Relaxed structures: LaGa6Al

In LaGa6Al, one Al atom in 4 was replaced by Ni or Tl. All runs used one cell of 32 atoms, in which the atoms and the lattice relaxed.

LaGa6Al (P4/mmm), relaxed in r2SCAN+rVV10:
{"group": "P4/mmm", "cell": {"a": 4.647, "c": 7.305}, "sites": [["Al", "1b", 0, 0, 0.5], ["Ga", "2h", 0.5, 0.5, 0.1662], ["Ga", "4i", 0, 0.5, 0.3231], ["La", "1a", 0, 0, 0]]}

Ni substituting for Al in LaGa6Al (P4/mmm), 1 in 4, relaxed in r2SCAN:
{"group": "I4/mmm", "cell": {"a": 9.138, "c": 14.944}, "sites": [["Al", "2b", 0, 0, 0.5], ["Al", "4c", 0, 0.5, 0], ["Ga", "16m", 0.2486, 0.2486, 0.1684], ["Ga", "16n", 0, 0.232, 0.0853], ["Ga", "16n", 0, 0.252, 0.412], ["La", "4d", 0, 0.5, 0.25], ["La", "4e", 0, 0, 0.255], ["Ni", "2a", 0, 0, 0]]}

Ni substituting for Al in LaGa6Al (P4/mmm), 1 in 4, relaxed in PBEsol:
{"group": "I4/mmm", "cell": {"a": 9.08, "c": 14.856}, "sites": [["Al", "2b", 0, 0, 0.5], ["Al", "4c", 0, 0.5, 0], ["Ga", "16m", 0.2485, 0.2485, 0.1686], ["Ga", "16n", 0, 0.2325, 0.0858], ["Ga", "16n", 0, 0.2518, 0.4113], ["La", "4d", 0, 0.5, 0.25], ["La", "4e", 0, 0, 0.2545], ["Ni", "2a", 0, 0, 0]]}

Ni substituting for Al in LaGa6Al (P4/mmm), 1 in 4, relaxed in r2SCAN+rVV10:
{"group": "I4/mmm", "cell": {"a": 9.096, "c": 14.894}, "sites": [["Al", "2b", 0, 0, 0.5], ["Al", "4c", 0, 0.5, 0], ["Ga", "16m", 0.2485, 0.2485, 0.1685], ["Ga", "16n", 0, 0.2323, 0.0853], ["Ga", "16n", 0, 0.2518, 0.4119], ["La", "4d", 0, 0.5, 0.25], ["La", "4e", 0, 0, 0.2547], ["Ni", "2a", 0, 0, 0]]}

Tl substituting for Al in LaGa6Al (P4/mmm), 1 in 4, relaxed in r2SCAN:
{"group": "I4/mmm", "cell": {"a": 9.417, "c": 14.72}, "sites": [["Al", "2b", 0, 0, 0.5], ["Al", "4c", 0, 0.5, 0], ["Ga", "16m", 0.2493, 0.2493, 0.1669], ["Ga", "16n", 0, 0.2488, 0.4115], ["Ga", "16n", 0, 0.262, 0.0906], ["La", "4d", 0, 0.5, 0.25], ["La", "4e", 0, 0, 0.2527], ["Tl", "2a", 0, 0, 0]]}

Tl substituting for Al in LaGa6Al (P4/mmm), 1 in 4, relaxed in PBEsol:
{"group": "I4/mmm", "cell": {"a": 9.358, "c": 14.624}, "sites": [["Al", "2b", 0, 0, 0.5], ["Al", "4c", 0, 0.5, 0], ["Ga", "16m", 0.2495, 0.2495, 0.167], ["Ga", "16n", 0, 0.2489, 0.4108], ["Ga", "16n", 0, 0.2615, 0.0914], ["La", "4d", 0, 0.5, 0.25], ["La", "4e", 0, 0, 0.2521], ["Tl", "2a", 0, 0, 0]]}

Tl substituting for Al in LaGa6Al (P4/mmm), 1 in 4, relaxed in r2SCAN+rVV10:
{"group": "I4/mmm", "cell": {"a": 9.375, "c": 14.66}, "sites": [["Al", "2b", 0, 0, 0.5], ["Al", "4c", 0, 0.5, 0], ["Ga", "16m", 0.2494, 0.2494, 0.1668], ["Ga", "16n", 0, 0.2489, 0.4115], ["Ga", "16n", 0, 0.2617, 0.0906], ["La", "4d", 0, 0.5, 0.25], ["La", "4e", 0, 0, 0.2524], ["Tl", "2a", 0, 0, 0]]}
